Relaxed structures: LaOsSi3

In LaOsSi3, every La atom was replaced by Ce or Lu. Each began in the structure of LaOsSi3, and the atoms and the lattice relaxed within its symmetry.

LaOsSi3 (I4mm), relaxed in optB86b-vdW (VASP):
{"group": "I4mm", "cell": {"a": 4.285, "c": 9.99}, "sites": [["La", "2a", 0, 0, 0.0004], ["Os", "2a", 0, 0, 0.6561], ["Si", "2a", 0, 0, 0.4197], ["Si", "4b", 0, 0.5, 0.2626]]}

LaOsSi3 (I4mm), relaxed in optPBE-vdW (VASP):
{"group": "I4mm", "cell": {"a": 4.324, "c": 10.05}, "sites": [["La", "2a", 0, 0, 0.0001], ["Os", "2a", 0, 0, 0.6565], ["Si", "2a", 0, 0, 0.4203], ["Si", "4b", 0, 0.5, 0.2622]]}

LaOsSi3 (I4mm), relaxed in revTPSS (VASP):
{"group": "I4mm", "cell": {"a": 4.25, "c": 9.928}, "sites": [["La", "2a", 0, 0, 0.0011], ["Os", "2a", 0, 0, 0.6557], ["Si", "2a", 0, 0, 0.4182], ["Si", "4b", 0, 0.5, 0.2631]]}

LaOsSi3 (I4mm), relaxed in HSEsol+SOC (our DFT code):
{"group": "I4mm", "cell": {"a": 4.236, "c": 9.939}, "sites": [["La", "2a", 0, 0, 0.9989], ["Os", "2a", 0, 0, 0.6569], ["Si", "2a", 0, 0, 0.4225], ["Si", "4b", 0, 0.5, 0.2615]]}

CeOsSi3 (I4mm), relaxed in optB86b-vdW (VASP):
{"group": "I4mm", "cell": {"a": 4.201, "c": 9.982}, "sites": [["Ce", "2a", 0, 0, 0.9962], ["Os", "2a", 0, 0, 0.6547], ["Si", "2a", 0, 0, 0.4203], ["Si", "4b", 0, 0.5, 0.2651]]}

CeOsSi3 (I4mm), relaxed in optPBE-vdW (VASP):
{"group": "I4mm", "cell": {"a": 4.24, "c": 10.035}, "sites": [["Ce", "2a", 0, 0, 0.9959], ["Os", "2a", 0, 0, 0.6554], ["Si", "2a", 0, 0, 0.4208], ["Si", "4b", 0, 0.5, 0.2646]]}

CeOsSi3 (I4mm), relaxed in revTPSS (VASP):
{"group": "I4mm", "cell": {"a": 4.161, "c": 9.912}, "sites": [["Ce", "2a", 0, 0, 0.9969], ["Os", "2a", 0, 0, 0.6541], ["Si", "2a", 0, 0, 0.419], ["Si", "4b", 0, 0.5, 0.2657]]}

LuOsSi3 (I4mm), relaxed in PBEsol (our DFT code):
{"group": "I4mm", "cell": {"a": 4.098, "c": 9.869}, "sites": [["Lu", "2a", 0, 0, 0.9976], ["Os", "2a", 0, 0, 0.6528], ["Si", "2a", 0, 0, 0.42], ["Si", "4b", 0, 0.5, 0.2654]]}

LuOsSi3 (I4mm), relaxed in optB86b-vdW (VASP):
{"group": "I4mm", "cell": {"a": 4.134, "c": 9.9}, "sites": [["Lu", "2a", 0, 0, 0.9984], ["Os", "2a", 0, 0, 0.6527], ["Si", "2a", 0, 0, 0.4194], ["Si", "4b", 0, 0.5, 0.2654]]}

LuOsSi3 (I4mm), relaxed in optPBE-vdW (VASP):
{"group": "I4mm", "cell": {"a": 4.171, "c": 9.938}, "sites": [["Lu", "2a", 0, 0, 0.9985], ["Os", "2a", 0, 0, 0.6532], ["Si", "2a", 0, 0, 0.4195], ["Si", "4b", 0, 0.5, 0.265]]}

LuOsSi3 (I4mm), relaxed in revTPSS (VASP) (doubtful: the pseudopotential, basis or grid may have caused an error):
{"group": "I4mm", "cell": {"a": 4.032, "c": 9.804}, "sites": [["Lu", "2a", 0, 0, 0.999], ["Os", "2a", 0, 0, 0.6507], ["Si", "2a", 0, 0, 0.4176], ["Si", "4b", 0, 0.5, 0.267]]}

LuOsSi3 (I4mm), relaxed in HSE06 (our DFT code):
{"group": "I4mm", "cell": {"a": 4.12, "c": 9.881}, "sites": [["Lu", "2a", 0, 0, 0.9979], ["Os", "2a", 0, 0, 0.6539], ["Si", "2a", 0, 0, 0.4217], ["Si", "4b", 0, 0.5, 0.2639]]}

LuOsSi3 (I4mm), relaxed in HSEsol+SOC (our DFT code):
{"group": "I4mm", "cell": {"a": 4.088, "c": 9.849}, "sites": [["Lu", "2a", 0, 0, 0.9972], ["Os", "2a", 0, 0, 0.6537], ["Si", "2a", 0, 0, 0.422], ["Si", "4b", 0, 0.5, 0.2642]]}

LuOsSi3 (I4mm), held on the lattice of LaOsSi3, relaxed in r2SCAN (our DFT code):
{"group": "I4mm", "cell": {"a": 4.283, "c": 10.008}, "sites": [["Lu", "2a", 0, 0, 0.9955], ["Os", "2a", 0, 0, 0.6571], ["Si", "2a", 0, 0, 0.4245], ["Si", "4b", 0, 0.5, 0.2621]]}

LuOsSi3 (I4mm), held on the lattice of LaOsSi3, relaxed in PBEsol (our DFT code):
{"group": "I4mm", "cell": {"a": 4.246, "c": 9.951}, "sites": [["Lu", "2a", 0, 0, 0.9977], ["Os", "2a", 0, 0, 0.6559], ["Si", "2a", 0, 0, 0.4223], ["Si", "4b", 0, 0.5, 0.2627]]}

LuOsSi3 (I4mm), held on the lattice of LaOsSi3, relaxed in optB86b-vdW (VASP):
{"group": "I4mm", "cell": {"a": 4.285, "c": 9.991}, "sites": [["Lu", "2a", 0, 0, 0.9983], ["Os", "2a", 0, 0, 0.6558], ["Si", "2a", 0, 0, 0.422], ["Si", "4b", 0, 0.5, 0.2626]]}

LuOsSi3 (I4mm), held on the lattice of LaOsSi3, relaxed in optPBE-vdW (VASP):
{"group": "I4mm", "cell": {"a": 4.324, "c": 10.051}, "sites": [["Lu", "2a", 0, 0, 0.9979], ["Os", "2a", 0, 0, 0.6563], ["Si", "2a", 0, 0, 0.4226], ["Si", "4b", 0, 0.5, 0.2623]]}

LuOsSi3 (I4mm), held on the lattice of LaOsSi3, relaxed in revTPSS (VASP):
{"group": "I4mm", "cell": {"a": 4.25, "c": 9.929}, "sites": [["Lu", "2a", 0, 0, 0.9993], ["Os", "2a", 0, 0, 0.6553], ["Si", "2a", 0, 0, 0.4205], ["Si", "4b", 0, 0.5, 0.2631]]}
